Relaxed structures: CsSO2F

Films of CsSO2F with (010) faces were cut to different thicknesses. Each has the bulk's composition, and bare surfaces. Indices refer to the conventional cell of the ordered crystal (Pnma). The in-plane lattice was held at the bulk's, and all atoms relaxed.

CsSO2F (Pnma), relaxed in PBEsol (Quantum ESPRESSO):
{"group": "Pnma", "cell": {"a": 8.896, "b": 6.319, "c": 7.839}, "sites": [["Cs", "4c", 0.1831, 0.75, 0.6235], ["F", "4c", 0.1959, 0.75, 0.025], ["O", "8d", 0.0694, 0.5562, 0.2599], ["S", "4c", 0.0376, 0.75, 0.1598]]}

The (010) surface of CsSO2F (Pnma), 6.3 Å film, relaxed in PBEsol (Quantum ESPRESSO):
20
Lattice="7.8364 0 0 0 8.9091 0 0 0 18.5977" pbc="T T F"
O 6.074 2.638 6.688
O 5.681 7.093 6.688
S 5.038 3.325 7.469
S 6.717 7.78 7.469
F 3.908 1.916 7.85
Cs 0.988 3.234 7.948
F 0.01 6.37 7.85
Cs 2.93 7.689 7.948
O 5.498 3.623 8.851
O 6.257 8.077 8.851
O 1.58 0.832 9.747
O 2.338 5.287 9.747
Cs 4.906 1.221 10.65
F 7.826 2.539 10.747
Cs 6.849 5.675 10.65
F 3.928 6.993 10.747
S 1.12 1.129 11.128
S 2.798 5.584 11.128
O 2.156 1.816 11.909
O 1.762 6.271 11.909

The (010) surface of CsSO2F (Pnma), 9.5 Å film, relaxed in PBEsol (Quantum ESPRESSO):
30
Lattice="7.8364 0 0 0 8.9091 0 0 0 21.7538" pbc="T T F"
O 5.868 3.277 6.63
O 5.887 7.732 6.63
S 5.063 4.018 7.609
S 6.692 8.473 7.609
Cs 0.757 2.89 7.915
Cs 3.161 7.344 7.915
F 3.806 2.804 7.992
F 0.112 7.258 7.992
O 5.736 4.085 8.937
O 6.019 8.539 8.937
O 2.022 0.662 9.654
O 1.896 5.116 9.654
S 1.222 0.422 10.877
Cs 4.909 1.774 10.877
F 0.257 1.932 10.877
S 2.696 4.877 10.877
Cs 6.845 6.229 10.877
F 3.662 6.387 10.877
O 2.022 0.662 12.1
O 1.896 5.116 12.1
O 5.736 4.085 12.817
O 6.019 8.539 12.817
F 3.806 2.804 13.762
Cs 0.757 2.89 13.839
F 0.112 7.258 13.762
Cs 3.161 7.344 13.839
S 5.063 4.018 14.144
S 6.692 8.473 14.144
O 5.868 3.277 15.123
O 5.887 7.732 15.123

The (010) surface of CsSO2F (Pnma), 12.6 Å film, relaxed in PBEsol (Quantum ESPRESSO):
40
Lattice="7.8364 0 0 0 8.9091 0 0 0 24.9099" pbc="T T F"
O 5.899 3.102 6.617
O 5.856 7.557 6.617
S 5.075 3.864 7.563
S 6.68 8.318 7.563
Cs 0.776 2.73 7.942
Cs 3.143 7.185 7.942
F 3.815 2.65 7.958
F 0.103 7.105 7.958
O 5.726 3.964 8.901
O 6.029 8.418 8.901
O 2.026 0.512 9.685
O 1.892 4.967 9.685
Cs 4.901 1.637 10.802
Cs 6.854 6.091 10.802
S 1.255 0.306 10.936
F 0.232 1.754 10.875
S 2.663 4.761 10.936
F 3.687 6.209 10.875
O 2.065 0.631 12.13
O 1.853 5.085 12.13
O 5.984 3.824 12.78
O 5.771 8.278 12.78
F 4.15 2.7 14.035
S 5.173 4.149 13.974
F 7.605 7.155 14.035
S 6.581 8.603 13.974
Cs 0.983 2.818 14.108
Cs 2.936 7.273 14.108
O 5.944 3.942 15.225
O 5.81 8.397 15.225
O 1.807 0.491 16.009
O 2.111 4.945 16.009
Cs 4.694 1.724 16.968
F 7.734 1.804 16.952
Cs 7.061 6.179 16.968
F 4.021 6.259 16.952
S 1.156 0.591 17.347
S 2.762 5.045 17.347
O 1.98 1.353 18.293
O 1.938 5.807 18.293
